Relaxed structures: Cd2Hg2STe3

In Cd2Hg2STe3, one Te atom in 12 (site 1 of 3) was replaced by P, As or Se. All runs used one cell of 32 atoms, in which the atoms and the lattice relaxed.

P substituting for Te (site 1 of 3) in Cd2Hg2STe3 (Pmm2), 1 in 12, relaxed in r2SCAN:
{"group": "Fmm2", "cell": {"a": 8.942, "b": 18.007, "c": 25.423}, "sites": [["Cd", "8c", 0, 0.1159, 0.8776], ["Cd", "8c", 0, 0.1229, 0.6359], ["Cd", "8c", 0, 0.1233, 0.3727], ["Cd", "8c", 0, 0.126, 0.1351], ["Hg", "8b", 0.25, 0.25, 0.0065], ["Hg", "8b", 0.25, 0.25, 0.2401], ["Hg", "8d", 0.213, 0, 0.9946], ["Hg", "8d", 0.2458, 0, 0.2412], ["P", "4a", 0, 0, 0.933], ["S", "4a", 0, 0, 0.1858], ["S", "4a", 0, 0, 0.6879], ["S", "8c", 0, 0.2491, 0.6856], ["Te", "4a", 0, 0, 0.4404], ["Te", "8c", 0, 0.2487, 0.9375], ["Te", "16e", 0.2466, 0.1253, 0.807], ["Te", "16e", 0.2498, 0.1207, 0.5678]]}

P substituting for Te (site 1 of 3) in Cd2Hg2STe3 (Pmm2), 1 in 12, relaxed in PBEsol:
{"group": "Fmm2", "cell": {"a": 8.842, "b": 17.822, "c": 25.216}, "sites": [["Cd", "8c", 0, 0.1155, 0.1222], ["Cd", "8c", 0, 0.1231, 0.3642], ["Cd", "8c", 0, 0.1233, 0.6275], ["Cd", "8c", 0, 0.1258, 0.865], ["Hg", "8b", 0.25, 0.25, 0.2599], ["Hg", "8b", 0.25, 0.25, 0.494], ["Hg", "8d", 0.2155, 0, 0.0051], ["Hg", "8d", 0.2463, 0, 0.7589], ["P", "4a", 0, 0, 0.0664], ["S", "4a", 0, 0, 0.3121], ["S", "4a", 0, 0, 0.814], ["S", "8c", 0, 0.2492, 0.3142], ["Te", "4a", 0, 0, 0.5597], ["Te", "8c", 0, 0.2487, 0.0628], ["Te", "16e", 0.246, 0.1253, 0.1928], ["Te", "16e", 0.2497, 0.1207, 0.4323]]}

As substituting for Te (site 1 of 3) in Cd2Hg2STe3 (Pmm2), 1 in 12, relaxed in r2SCAN:
{"group": "Fmm2", "cell": {"a": 8.957, "b": 18.054, "c": 25.491}, "sites": [["As", "4a", 0, 0, 0.9318], ["Cd", "8c", 0, 0.1203, 0.8756], ["Cd", "8c", 0, 0.123, 0.6363], ["Cd", "8c", 0, 0.1231, 0.3726], ["Cd", "8c", 0, 0.1257, 0.1355], ["Hg", "8b", 0.25, 0.25, 0.0063], ["Hg", "8b", 0.25, 0.25, 0.2395], ["Hg", "8d", 0.2178, 0, 0.9972], ["Hg", "8d", 0.2465, 0, 0.2411], ["S", "4a", 0, 0, 0.186], ["S", "4a", 0, 0, 0.6879], ["S", "8c", 0, 0.2492, 0.6855], ["Te", "4a", 0, 0, 0.4402], ["Te", "8c", 0, 0.2499, 0.9377], ["Te", "16e", 0.2482, 0.1256, 0.8063], ["Te", "16e", 0.2497, 0.1216, 0.5686]]}

As substituting for Te (site 1 of 3) in Cd2Hg2STe3 (Pmm2), 1 in 12, relaxed in PBEsol:
{"group": "Fmm2", "cell": {"a": 8.857, "b": 17.87, "c": 25.292}, "sites": [["As", "4a", 0, 0, 0.9325], ["Cd", "8c", 0, 0.12, 0.8757], ["Cd", "8c", 0, 0.1231, 0.3724], ["Cd", "8c", 0, 0.1233, 0.6362], ["Cd", "8c", 0, 0.1256, 0.1354], ["Hg", "8b", 0.25, 0.25, 0.0059], ["Hg", "8b", 0.25, 0.25, 0.2395], ["Hg", "8d", 0.2207, 0, 0.9975], ["Hg", "8d", 0.2469, 0, 0.241], ["S", "4a", 0, 0, 0.1861], ["S", "4a", 0, 0, 0.6879], ["S", "8c", 0, 0.2493, 0.6857], ["Te", "4a", 0, 0, 0.4401], ["Te", "8c", 0, 0.25, 0.4375], ["Te", "16e", 0.2477, 0.1256, 0.8065], ["Te", "16e", 0.2496, 0.1218, 0.5684]]}

Se substituting for Te (site 1 of 3) in Cd2Hg2STe3 (Pmm2), 1 in 12, relaxed in r2SCAN:
{"group": "Fmm2", "cell": {"a": 9.051, "b": 18.099, "c": 25.285}, "sites": [["Cd", "8c", 0, 0.1175, 0.8752], ["Cd", "8c", 0, 0.1244, 0.6357], ["Cd", "8c", 0, 0.126, 0.136], ["Cd", "8c", 0, 0.1268, 0.3706], ["Hg", "8b", 0.25, 0.25, 0.004], ["Hg", "8b", 0.25, 0.25, 0.2407], ["Hg", "8d", 0.2449, 0, 0.0014], ["Hg", "8d", 0.2479, 0, 0.239], ["S", "4a", 0, 0, 0.1855], ["S", "4a", 0, 0, 0.6864], ["S", "8c", 0, 0.2495, 0.6866], ["Se", "4a", 0, 0, 0.9383], ["Te", "4a", 0, 0, 0.436], ["Te", "8c", 0, 0.2476, 0.9368], ["Te", "16e", 0.2467, 0.124, 0.8062], ["Te", "16e", 0.2491, 0.1241, 0.0692]]}

Se substituting for Te (site 1 of 3) in Cd2Hg2STe3 (Pmm2), 1 in 12, relaxed in PBEsol:
{"group": "Fmm2", "cell": {"a": 8.951, "b": 17.909, "c": 25.116}, "sites": [["Cd", "8c", 0, 0.1177, 0.8751], ["Cd", "8c", 0, 0.1244, 0.6356], ["Cd", "8c", 0, 0.1259, 0.136], ["Cd", "8c", 0, 0.1267, 0.3707], ["Hg", "8b", 0.25, 0.25, 0.0041], ["Hg", "8b", 0.25, 0.25, 0.2405], ["Hg", "8d", 0.2444, 0, 0.001], ["Hg", "8d", 0.2482, 0, 0.2391], ["S", "4a", 0, 0, 0.1858], ["S", "4a", 0, 0, 0.6865], ["S", "8c", 0, 0.2495, 0.6867], ["Se", "4a", 0, 0, 0.9384], ["Te", "4a", 0, 0, 0.436], ["Te", "8c", 0, 0.2477, 0.9369], ["Te", "16e", 0.2467, 0.1241, 0.8064], ["Te", "16e", 0.2491, 0.124, 0.0691]]}
